Relaxed structures: Zr3CN2

In Zr3CN2, one Zr atom in 12 (next to 3 C and 3 N) was replaced by Sn, Hf or Ta. All runs used one cell of 24 atoms, in which the atoms and the lattice relaxed.

Sn substituting for Zr (next to 3 C and 3 N) in Zr3CN2 (P-3m1), 1 in 12, relaxed in PBEsol (VASP):
{"group": "P3m1", "cell": {"a": 6.508, "c": 8.004}, "sites": [["C", "1c", "2/3", "1/3", 0.9989], ["C", "3d", 0.1687, 0.3374, 0], ["N", "1a", 0, 0, 0.3382], ["N", "1b", "1/3", "2/3", 0.6616], ["N", "3d", 0.0015, 0.5008, 0.3371], ["N", "3d", 0.3348, 0.1674, 0.6577], ["Sn", "1a", 0, 0, 0.8541], ["Zr", "1b", "1/3", "2/3", 0.1712], ["Zr", "1c", "2/3", "1/3", 0.492], ["Zr", "3d", 0.1669, 0.3339, 0.4985], ["Zr", "3d", 0.3371, 0.1685, 0.1685], ["Zr", "3d", 0.5002, 0.0005, 0.8329]]}

Hf substituting for Zr (next to 3 C and 3 N) in Zr3CN2 (P-3m1), 1 in 12, relaxed in PBEsol (VASP):
{"group": "P3m1", "cell": {"a": 6.502, "c": 7.933}, "sites": [["C", "1c", "2/3", "1/3", 0.9999], ["C", "3d", 0.1657, 0.3314, 0.9985], ["Hf", "1a", 0, 0, 0.8349], ["N", "1a", 0, 0, 0.3386], ["N", "1b", "1/3", "2/3", 0.6614], ["N", "3d", 0.3291, 0.1646, 0.6632], ["N", "3d", 0.5001, 0.0002, 0.3385], ["Zr", "1b", "1/3", "2/3", 0.1652], ["Zr", "1c", "2/3", "1/3", 0.5003], ["Zr", "3d", 0, 0.5, 0.8343], ["Zr", "3d", 0.1668, 0.3335, 0.4998], ["Zr", "3d", 0.3336, 0.1668, 0.1657]]}

Ta substituting for Zr (next to 3 C and 3 N) in Zr3CN2 (P-3m1), 1 in 12, relaxed in PBEsol (VASP):
{"group": "P3m1", "cell": {"a": 6.481, "c": 7.912}, "sites": [["C", "1c", "2/3", "1/3", 0.9998], ["C", "3d", 0.1629, 0.3258, 0.9955], ["N", "1a", 0, 0, 0.3378], ["N", "1b", "1/3", "2/3", 0.662], ["N", "3d", 0.0002, 0.5001, 0.3384], ["N", "3d", 0.3262, 0.1631, 0.6656], ["Ta", "1a", 0, 0, 0.8438], ["Zr", "1b", "1/3", "2/3", 0.1613], ["Zr", "1c", "2/3", "1/3", 0.5001], ["Zr", "3d", 0.1662, 0.3324, 0.5008], ["Zr", "3d", 0.3338, 0.1669, 0.1662], ["Zr", "3d", 0.5009, 0.0017, 0.832]]}
